Relaxed structures: In2S3

In In2S3, one In atom in 12 was replaced by Mg, Cd or Pb. All runs used one cell of 30 atoms, in which the atoms and the lattice relaxed.

In2S3 (R-3c), relaxed in PBE (GPAW):
{"group": "R-3c", "cell": {"a": 6.65, "c": 17.856}, "sites": [["In", "12c", 0, 0, 0.1449], ["S", "18e", 0, 0.2978, 0.25]]}

Mg substituting for In in In2S3 (R-3c), 1 in 12, relaxed in PBE (GPAW):
30
Lattice="-6.6299 0 0 3.315 5.7417 0 0 0 -17.8416" pbc="T T T"
In 0 3.828 -17.427
S -4.31 0.206 -16.346
S -1.338 1.906 -16.346
S -4.296 3.63 -16.346
In 0 0 -15.181
In -3.315 1.914 -14.44
S -1.975 0.019 -13.343
S -5.626 1.701 -13.343
S -2.344 4.022 -13.343
In 0 3.828 -12.249
Mg 0 0 -11.562
S -0.966 2.073 -10.403
S 2.003 3.869 -10.403
S -1.037 5.542 -10.403
In -3.315 1.914 -9.396
In 0 3.828 -8.626
S -2.33 0.201 -7.443
S -5.29 1.918 -7.443
S -2.324 3.623 -7.443
In 0 0 -6.37
In -3.315 1.914 -5.599
S -4.655 0.003 -4.462
S -0.99 1.709 -4.462
S -4.3 4.03 -4.462
In 0 3.828 -3.368
In 0 0 -2.59
S 0.987 2.119 -1.483
S -1.974 3.828 -1.483
S 0.987 5.537 -1.483
In -3.315 1.914 -0.372

Cd substituting for In in In2S3 (R-3c), 1 in 12, spin-polarized, relaxed in PBE (GPAW):
30
Lattice="-6.6492 0 0 3.3246 5.7584 0 0 0 -17.8978" pbc="T T T"
In 0 3.839 -17.503
S -4.326 0.204 -16.424
S -1.339 1.91 -16.424
S -4.309 3.644 -16.424
In 0 0 -15.271
In -3.325 1.919 -14.541
S -1.995 0.006 -13.444
S -5.647 1.725 -13.444
S -2.332 4.028 -13.444
In 0 3.839 -12.341
Cd 0 0 -11.491
S -1.004 2.162 -10.434
S 1.954 3.807 -10.434
S -0.95 5.547 -10.434
In -3.325 1.919 -9.34
In 0 3.839 -8.579
S -2.33 0.203 -7.444
S -5.308 1.917 -7.444
S -2.335 3.639 -7.444
In 0 0 -6.349
In -3.325 1.919 -5.582
S -4.667 0.001 -4.466
S -0.992 1.716 -4.466
S -4.314 4.041 -4.466
In 0 3.839 -3.371
In 0 0 -2.593
S 0.989 2.124 -1.492
S -1.98 3.84 -1.492
S 0.991 5.553 -1.492
In -3.325 1.919 -0.395

Pb substituting for In in In2S3 (R-3c), 1 in 12, spin-polarized, relaxed in PBE (GPAW):
30
Lattice="-6.6896 0 0 3.3448 5.7933 0 0 0 -17.977" pbc="T T T"
In 0 3.862 -17.594
S -4.357 0.208 -16.527
S -1.346 1.916 -16.527
S -4.331 3.67 -16.527
In 0 0 -15.386
In -3.345 1.931 -14.678
S -2.033 0 -13.566
S 1.016 1.761 -13.566
S -2.328 4.033 -13.566
In 0 3.862 -12.466
Pb 0 0 -11.515
S -1.093 2.295 -10.466
S 1.904 3.699 -10.466
S -0.811 5.593 -10.466
In -3.345 1.931 -9.27
In 0 3.862 -8.57
S -2.338 0.196 -7.438
S -5.351 1.927 -7.438
S -2.346 3.671 -7.438
In 0 0 -6.326
In -3.345 1.931 -5.56
S -4.695 0.003 -4.466
S -1 1.726 -4.466
S -4.339 4.064 -4.466
In 0 3.862 -3.376
In 0 0 -2.586
S 0.994 2.139 -1.504
S -1.989 3.863 -1.504
S 0.996 5.585 -1.504
In -3.345 1.931 -0.426
